Relaxed structures: ScCu2AlO4

One point defect at a time was put into ScCu2AlO4: Sc vacancy; Cu-on-Sc antisite; Cu vacancy (site 2 of 2). The perfect cell has 32 atoms. Its lattice was held, and the atoms relaxed.

A neutral Sc vacancy in ScCu2AlO4 (P2/m), 32-atom cell, spin-polarized, relaxed in PBE (VASP):
{"group": "C2/m", "cell": {"a": 10.697, "b": 12.261, "c": 6.701, "beta": 121.83}, "sites": [["Al", "8j", 0.2497, 0.1232, 0.4972], ["Cu", "2a", 0, 0, 0], ["Cu", "2b", 0, 0.5, 0], ["Cu", "4g", 0, 0.2498, 0], ["Cu", "8j", 0.2359, 0.3692, 0.9959], ["O", "4i", 0.1146, 0.5, 0.3238], ["O", "4i", 0.1332, 0, 0.3107], ["O", "8j", 0.1167, 0.2466, 0.3235], ["O", "8j", 0.15, 0.3716, 0.674], ["O", "8j", 0.1717, 0.1283, 0.6881], ["Sc", "2d", 0, 0.5, 0.5], ["Sc", "4h", 0, 0.2319, 0.5]]}

A neutral Cu-on-Sc antisite in ScCu2AlO4 (P2/m), 32-atom cell, spin-polarized, relaxed in PBE (VASP):
{"group": "C2/m", "cell": {"a": 10.697, "b": 12.261, "c": 6.701, "beta": 121.83}, "sites": [["Al", "8j", 0.2486, 0.1236, 0.4976], ["Cu", "2a", 0, 0, 0], ["Cu", "2b", 0, 0.5, 0], ["Cu", "2c", 0, 0, 0.5], ["Cu", "4g", 0, 0.2512, 0], ["Cu", "8j", 0.248, 0.3768, 0.0011], ["O", "4i", 0.1186, 0.5, 0.3264], ["O", "4i", 0.121, 0, 0.3217], ["O", "8j", 0.1199, 0.2501, 0.3259], ["O", "8j", 0.1534, 0.3736, 0.6754], ["O", "8j", 0.1552, 0.1212, 0.6748], ["Sc", "2d", 0, 0.5, 0.5], ["Sc", "4h", 0, 0.2442, 0.5]]}

A neutral Cu vacancy (site 2 of 2) in ScCu2AlO4 (P2/m), 32-atom cell, relaxed in PBE (VASP):
{"group": "C2/m", "cell": {"a": 10.697, "b": 12.261, "c": 6.701, "beta": 121.83}, "sites": [["Al", "2c", 0, 0, 0.5], ["Al", "2d", 0, 0.5, 0.5], ["Al", "4h", 0, 0.2524, 0.5], ["Cu", "2b", 0, 0.5, 0], ["Cu", "4g", 0, 0.2625, 0], ["Cu", "8j", 0.2441, 0.3699, 0.0024], ["O", "4i", 0.0963, 0, 0.3363], ["O", "4i", 0.0969, 0.5, 0.3272], ["O", "8j", 0.0955, 0.2538, 0.3233], ["O", "8j", 0.1307, 0.3761, 0.6774], ["O", "8j", 0.1308, 0.1304, 0.6757], ["Sc", "8j", 0.2407, 0.1229, 0.4837]]}
